Relaxed structures: Ga7P4As3

One point defect at a time was put into Ga7P4As3: Ga vacancy (site 3 of 3); P interstitial. The perfect cell has 42 atoms. Its lattice was held, and the atoms relaxed.

A neutral Ga vacancy (site 3 of 3) in Ga7P4As3 (R3), 42-atom cell, relaxed in PBEsol:
{"group": "P3", "cell": {"a": 10.346, "c": 9.579}, "sites": [["As", "3d", 0.0482, 0.2366, 0.0117], ["As", "3d", 0.0931, 0.4755, 0.3459], ["As", "3d", 0.4264, 0.1414, 0.6781], ["Ga", "1b", "1/3", "2/3", 0.7582], ["Ga", "1c", "2/3", "1/3", 0.0932], ["Ga", "3d", 0.0512, 0.228, 0.7534], ["Ga", "3d", 0.0968, 0.4822, 0.0905], ["Ga", "3d", 0.1326, 0.718, 0.4318], ["Ga", "3d", 0.2424, 0.1934, 0.1093], ["Ga", "3d", 0.4243, 0.1526, 0.4214], ["Ga", "3d", 0.471, 0.3811, 0.7671], ["P", "1a", 0, 0, 0.6531], ["P", "1b", "1/3", "2/3", 0.006], ["P", "1c", "2/3", "1/3", 0.3404], ["P", "3d", 0.1433, 0.7148, 0.6793], ["P", "3d", 0.2158, 0.1729, 0.3546], ["P", "3d", 0.4752, 0.3793, 0.0147]]}

A neutral P interstitial in Ga7P4As3 (R3), 42-atom cell, relaxed in PBEsol:
43
Lattice="0 0 9.5786 10.3457 0 0 -5.1728 8.9596 0" pbc="T T T"
P -1.881 7.771 1.867
Ga 4.321 0.958 2.062
Ga 7.428 3.396 2.227
Ga 3.743 4.667 2.194
Ga -4.083 7.37 2.22
Ga 0.607 2.104 2.31
Ga 0.187 5.82 2.346
Ga 2.881 8.493 2.338
P 2.348 6.316 3.037
As 6.538 1.274 3.075
As 2.861 2.563 3.081
P -0.783 3.818 3.092
As 5.94 5.125 3.063
P 10.161 0.072 3.179
P -0.645 7.661 3.593
Ga -0.807 3.768 5.446
Ga 2.183 6.379 5.382
Ga 6.579 1.289 5.526
Ga 2.952 2.491 5.513
Ga 5.794 5.109 5.486
Ga 5.085 8.946 5.526
Ga -1.573 7.653 5.692
P 4.336 6.808 6.194
P 2.124 0.415 6.261
P 8.79 1.687 6.261
P 5.127 2.995 6.253
As 1.435 4.238 6.268
As -2.303 5.459 6.361
As 0.728 8.078 6.401
Ga 4.266 6.75 8.521
Ga 2.185 0.434 8.614
Ga 8.767 1.739 8.615
Ga 5.144 3.037 8.593
Ga 1.424 4.331 8.707
Ga -2.248 5.503 8.804
Ga 0.658 8.088 8.81
P 4.4 0.937 9.304
As -3.881 7.233 9.347
P 3.647 4.668 9.415
As 0.667 2.141 9.46
P 7.325 3.393 9.462
As 2.92 8.528 9.496
P -0.05 5.966 9.572
